Relaxed structures: LiSnAs

Films of LiSnAs with (10-11) faces were cut to different thicknesses. Each has the bulk's composition, and bare surfaces. Indices refer to the conventional cell of the ordered crystal (R-3m). The in-plane lattice was held at the bulk's, and all atoms relaxed.

LiSnAs (R-3m), relaxed in PBEsol (VASP):
{"group": "R-3m", "cell": {"a": 4.201, "c": 25.607}, "sites": [["As", "6c", 0, 0, 0.0963], ["Li", "6c", 0, 0, 0.1996], ["Sn", "6c", 0, 0, 0.3752]]}

LiSnAs (R-3m), relaxed in GAM (VASP) (doubtful: it relaxed to a cell whose proportions differ from the given one's by over 8%):
{"group": "R-3m", "cell": {"a": 4.333, "c": 28.539}, "sites": [["As", "6c", 0, 0, 0.101], ["Li", "6c", 0, 0, 0.197], ["Sn", "6c", 0, 0, 0.3841]]}

The (10-11) surface of LiSnAs (R-3m), 3.6 Å film, relaxed in PBEsol (VASP):
6
Lattice="4.2014 0 0 -2.1007 8.6215 0 0 0 15.7035" pbc="T T F"
Sn 2.101 7.032 6.818
Li 0 2.961 6.974
As 0 5.474 7.328
As 2.101 2.124 8.376
Li 2.101 4.637 8.73
Sn 0 0.565 8.885

The (10-11) surface of LiSnAs (R-3m), 3.6 Å film, relaxed in GAM (VASP):
6
Lattice="4.3333 0 0 -2.1666 9.5902 0 0 0 15.7035" pbc="T T F"
Li 0 3.622 6.874
Sn 2.167 7.62 7.094
As 0 6.09 7.782
As 2.167 2.361 7.921
Sn 0 0.831 8.609
Li 2.167 4.83 8.83

The (10-11) surface of LiSnAs (R-3m), 7.2 Å film, relaxed in PBEsol (VASP):
12
Lattice="4.2014 0 0 -2.1007 8.6215 0 0 0 19.3059" pbc="T T F"
Sn 2.101 7.395 6.893
Li 0 3.132 7.131
As 0 5.724 7.58
As 2.101 1.988 8.045
Li 2.101 4.532 8.713
Sn 0 0.65 9.134
Sn 0 6.436 10.172
Li 2.101 2.554 10.593
As 2.101 5.097 11.261
As 0 1.362 11.726
Li 0 3.953 12.175
Sn 0 8.313 12.413

The (10-11) surface of LiSnAs (R-3m), 7.2 Å film, relaxed in GAM (VASP):
12
Lattice="4.3333 0 0 -2.1666 9.5902 0 0 0 19.3059" pbc="T T F"
Sn 2.167 8.017 6.876
Li 0 3.965 6.989
As 2.167 2.601 7.808
As 0 6.543 8.008
Sn 0 1.021 8.533
Li 2.167 5.103 8.88
Li 2.167 2.779 10.426
Sn 0 6.861 10.773
As 0 1.339 11.298
As 2.167 5.281 11.498
Li 0 3.917 12.317
Sn 0 9.455 12.43

The (10-11) surface of LiSnAs (R-3m), 10.8 Å film, relaxed in PBEsol (VASP):
18
Lattice="4.2014 0 0 -2.1007 8.6215 0 0 0 22.9083" pbc="T T F"
Sn 2.101 7.296 6.832
Li 0 3.038 7.137
As 0 5.662 7.562
As 2.101 1.978 8.194
Li 2.101 4.529 8.639
Sn 0 0.53 9.158
Sn 0 6.689 10.111
Li 2.101 2.57 10.711
As 2.101 5.188 11.176
As 0 1.386 11.732
Li 0 4.004 12.198
Sn 0 8.506 12.797
Sn 2.101 6.044 13.75
Li 0 2.045 14.27
As 0 4.596 14.714
As 2.101 0.912 15.346
Li 2.101 3.536 15.772
Sn 2.101 7.9 16.077

The (10-11) surface of LiSnAs (R-3m), 10.8 Å film, relaxed in GAM (VASP):
18
Lattice="4.3333 0 0 -2.1666 9.5902 0 0 0 22.9083" pbc="T T F"
Sn 2.167 8.018 6.719
Li 0 3.668 6.934
As 0 6.389 7.554
As 2.167 2.497 8.035
Li 2.167 5.126 8.636
Sn 0 0.908 8.821
Sn 0 7.243 10.291
Li 2.167 2.949 10.616
As 2.167 5.661 11.324
As 0 1.651 11.585
Li 0 4.364 12.292
Sn 2.167 0.07 12.617
Sn 2.167 6.405 14.087
Li 0 2.187 14.272
As 0 4.816 14.873
As 2.167 0.923 15.354
Li 2.167 3.645 15.974
Sn 2.167 8.885 16.19

The (10-11) surface of LiSnAs (R-3m), 14.4 Å film, relaxed in PBEsol (VASP):
24
Lattice="4.2014 0 0 -2.1007 8.6215 0 0 0 26.5107" pbc="T T F"
Sn 2.101 7.282 6.821
Li 0 3.03 7.145
As 0 5.659 7.551
As 2.101 1.956 8.201
Li 2.101 4.518 8.65
Sn 0 0.511 9.175
Sn 0 6.666 10.123
Li 2.101 2.545 10.703
As 2.101 5.151 11.184
As 0 1.386 11.789
Li 0 4.007 12.154
Sn 0 8.471 12.801
Sn 2.101 6.213 13.71
Li 0 2.055 14.356
As 0 4.676 14.721
As 2.101 0.912 15.326
Li 2.101 3.517 15.807
Sn 2.101 8.017 16.387
Sn 0 5.551 17.336
Li 2.101 1.544 17.86
As 2.101 4.106 18.31
As 0 0.403 18.959
Li 0 3.032 19.366
Sn 0 7.401 19.689

The (10-11) surface of LiSnAs (R-3m), 14.4 Å film, relaxed in GAM (VASP):
24
Lattice="4.3333 0 0 -2.1666 9.5902 0 0 0 26.5107" pbc="T T F"
Sn 2.167 7.967 6.641
Li 0 3.578 6.889
As 0 6.337 7.437
As 2.167 2.416 7.996
Li 2.167 5.053 8.558
Sn 0 0.847 8.828
Sn 0 7.222 10.171
Li 2.167 2.9 10.567
As 2.167 5.615 11.183
As 0 1.669 11.64
Li 0 4.405 12.163
Sn 2.167 0.087 12.666
Sn 2.167 6.657 13.845
Li 0 2.338 14.347
As 0 5.074 14.871
As 2.167 1.128 15.328
Li 2.167 3.843 15.943
Sn 2.167 9.111 16.34
Sn 0 5.896 17.682
Li 2.167 1.69 17.953
As 2.167 4.327 18.515
As 0 0.406 19.073
Li 0 3.165 19.622
Sn 0 8.366 19.87
